Relaxed structures: LaRuGeSi

In LaRuGeSi, every Ge atom was replaced by Sn or Pb. Each began in the structure of LaRuGeSi, and the atoms and the lattice relaxed within its symmetry.

LaRuGeSi (P21/m), relaxed in PBEsol (our DFT code):
{"group": "P2_1/m", "cell": {"a": 4.49, "b": 4.164, "c": 8.444, "beta": 102.75}, "sites": [["Ge", "2e", 0.4501, 0.75, 0.9038], ["La", "2e", 0.1007, 0.75, 0.2063], ["Ru", "2e", 0.3804, 0.75, 0.6055], ["Si", "2e", 0.1697, 0.25, 0.4957]]}

LaRuGeSi (P21/m), relaxed in vdW-DF3-opt1 (Quantum ESPRESSO):
{"group": "P2_1/m", "cell": {"a": 4.493, "b": 4.192, "c": 8.477, "beta": 102.77}, "sites": [["Ge", "2e", 0.4478, 0.75, 0.9035], ["La", "2e", 0.1019, 0.75, 0.2058], ["Ru", "2e", 0.3798, 0.75, 0.6061], ["Si", "2e", 0.1717, 0.25, 0.4964]]}

LaRuGeSi (P21/m), relaxed in HSE06 (our DFT code):
{"group": "P2_1/m", "cell": {"a": 4.492, "b": 4.196, "c": 8.474, "beta": 102.87}, "sites": [["Ge", "2e", 0.4491, 0.75, 0.9026], ["La", "2e", 0.1044, 0.75, 0.2081], ["Ru", "2e", 0.3788, 0.75, 0.6044], ["Si", "2e", 0.1732, 0.25, 0.4974]]}

LaRuSnSi (P21/m), relaxed in PBEsol (our DFT code):
{"group": "P2_1/m", "cell": {"a": 4.518, "b": 4.35, "c": 8.852, "beta": 102.97}, "sites": [["La", "2e", 0.1253, 0.75, 0.2254], ["Ru", "2e", 0.3763, 0.75, 0.5937], ["Si", "2e", 0.1738, 0.25, 0.5006], ["Sn", "2e", 0.4237, 0.75, 0.8948]]}

LaRuPbSi (P21/m), relaxed in PBEsol (our DFT code):
{"group": "P2_1/m", "cell": {"a": 4.519, "b": 4.378, "c": 9.018, "beta": 101.22}, "sites": [["La", "2e", 0.1564, 0.75, 0.2352], ["Pb", "2e", 0.3695, 0.75, 0.8922], ["Ru", "2e", 0.3719, 0.75, 0.5912], ["Si", "2e", 0.1736, 0.25, 0.5021]]}

LaRuPbSi (P21/m), relaxed in vdW-DF3-opt1 (Quantum ESPRESSO):
{"group": "P2_1/m", "cell": {"a": 4.53, "b": 4.401, "c": 9.05, "beta": 101.2}, "sites": [["La", "2e", 0.1577, 0.75, 0.2346], ["Pb", "2e", 0.3667, 0.75, 0.8924], ["Ru", "2e", 0.3713, 0.75, 0.5915], ["Si", "2e", 0.1753, 0.25, 0.5025]]}

LaRuPbSi (P21/m), relaxed in HSE06 (our DFT code):
{"group": "P2_1/m", "cell": {"a": 4.527, "b": 4.415, "c": 9.051, "beta": 101.78}, "sites": [["La", "2e", 0.1495, 0.75, 0.2353], ["Pb", "2e", 0.3881, 0.75, 0.8916], ["Ru", "2e", 0.3715, 0.75, 0.5899], ["Si", "2e", 0.1769, 0.25, 0.5021]]}

LaRuSnSi (P21/m), held on the lattice of LaRuGeSi, relaxed in r2SCAN (our DFT code):
{"group": "P2_1/m", "cell": {"a": 4.521, "b": 4.194, "c": 8.522, "beta": 102.61}, "sites": [["La", "2e", 0.1164, 0.75, 0.218], ["Ru", "2e", 0.3766, 0.75, 0.5935], ["Si", "2e", 0.1685, 0.25, 0.4976], ["Sn", "2e", 0.4236, 0.75, 0.8962]]}

LaRuSnSi (P21/m), held on the lattice of LaRuGeSi, relaxed in PBEsol (our DFT code):
{"group": "P2_1/m", "cell": {"a": 4.49, "b": 4.164, "c": 8.444, "beta": 102.75}, "sites": [["La", "2e", 0.1194, 0.75, 0.2177], ["Ru", "2e", 0.379, 0.75, 0.5937], ["Si", "2e", 0.1666, 0.25, 0.4976], ["Sn", "2e", 0.4166, 0.75, 0.8962]]}
